Relaxed structures: FeZn13

Biaxial strain was applied to FeZn13 in the (001) plane. Positive strain is tensile. The atoms and the rest of the lattice relaxed, so that the only stress is the imposed one.

FeZn13 (C2/m), -1.2% biaxial strain in the (001) plane, relaxed in r2SCAN:
{"group": "C2/m", "cell": {"a": 10.477, "b": 7.395, "c": 5.044, "beta": 100.7}, "sites": [["Fe", "2c", 0, 0, 0.5], ["Zn", "2a", 0, 0, 0], ["Zn", "4i", 0.1146, 0.5, 0.9396], ["Zn", "4i", 0.2221, 0, 0.372], ["Zn", "8j", 0.0754, 0.2927, 0.3163], ["Zn", "8j", 0.1763, 0.1811, 0.7975]]}

FeZn13 (C2/m), -1.2% biaxial strain in the (001) plane, relaxed in PBEsol:
{"group": "C2/m", "cell": {"a": 10.445, "b": 7.345, "c": 5.029, "beta": 100.77}, "sites": [["Fe", "2c", 0, 0, 0.5], ["Zn", "2a", 0, 0, 0], ["Zn", "4i", 0.1144, 0.5, 0.9378], ["Zn", "4i", 0.2218, 0, 0.3719], ["Zn", "8j", 0.0758, 0.2947, 0.3182], ["Zn", "8j", 0.1764, 0.1807, 0.7985]]}

FeZn13 (C2/m), +1.2% biaxial strain in the (001) plane, relaxed in r2SCAN:
{"group": "C2/m", "cell": {"a": 10.732, "b": 7.575, "c": 4.955, "beta": 101.04}, "sites": [["Fe", "2c", 0, 0, 0.5], ["Zn", "2a", 0, 0, 0], ["Zn", "4i", 0.1144, 0.5, 0.9379], ["Zn", "4i", 0.2222, 0, 0.3742], ["Zn", "8j", 0.0753, 0.2884, 0.3124], ["Zn", "8j", 0.1748, 0.1802, 0.8013]]}

FeZn13 (C2/m), +1.2% biaxial strain in the (001) plane, relaxed in PBEsol:
{"group": "C2/m", "cell": {"a": 10.699, "b": 7.523, "c": 4.939, "beta": 101.13}, "sites": [["Fe", "2c", 0, 0, 0.5], ["Zn", "2a", 0, 0, 0], ["Zn", "4i", 0.1141, 0.5, 0.9346], ["Zn", "4i", 0.2216, 0, 0.3742], ["Zn", "8j", 0.0759, 0.2909, 0.315], ["Zn", "8j", 0.1749, 0.1795, 0.8026]]}

FeZn13 (C2/m), +2.4% biaxial strain in the (001) plane, relaxed in r2SCAN:
{"group": "C2/m", "cell": {"a": 10.859, "b": 7.664, "c": 4.91, "beta": 101.21}, "sites": [["Fe", "2c", 0, 0, 0.5], ["Zn", "2a", 0, 0, 0], ["Zn", "4i", 0.1146, 0.5, 0.938], ["Zn", "4i", 0.2222, 0, 0.375], ["Zn", "8j", 0.075, 0.2859, 0.31], ["Zn", "8j", 0.174, 0.1798, 0.8033]]}

FeZn13 (C2/m), +2.4% biaxial strain in the (001) plane, relaxed in PBEsol:
{"group": "C2/m", "cell": {"a": 10.826, "b": 7.612, "c": 4.895, "beta": 101.32}, "sites": [["Fe", "2c", 0, 0, 0.5], ["Zn", "2a", 0, 0, 0], ["Zn", "4i", 0.1142, 0.5, 0.9339], ["Zn", "4i", 0.2215, 0, 0.3752], ["Zn", "8j", 0.0757, 0.2888, 0.313], ["Zn", "8j", 0.1741, 0.179, 0.8049]]}

FeZn13 (C2/m), +2.4% biaxial strain in the (001) plane, other dimensions held, relaxed in r2SCAN:
{"group": "C2/m", "cell": {"a": 10.859, "b": 7.664, "c": 5.003, "beta": 101.11}, "sites": [["Fe", "2c", 0, 0, 0.5], ["Zn", "2a", 0, 0, 0], ["Zn", "4i", 0.1152, 0.5, 0.9421], ["Zn", "4i", 0.2226, 0, 0.3755], ["Zn", "8j", 0.0746, 0.2855, 0.3102], ["Zn", "8j", 0.1743, 0.1807, 0.8002]]}

FeZn13 (C2/m), +2.4% biaxial strain in the (001) plane, other dimensions held, relaxed in PBEsol:
{"group": "C2/m", "cell": {"a": 10.826, "b": 7.612, "c": 4.986, "beta": 101.19}, "sites": [["Fe", "2c", 0, 0, 0.5], ["Zn", "2a", 0, 0, 0], ["Zn", "4i", 0.1147, 0.5, 0.938], ["Zn", "4i", 0.2218, 0, 0.3755], ["Zn", "8j", 0.0753, 0.2884, 0.3132], ["Zn", "8j", 0.1744, 0.1799, 0.8019]]}
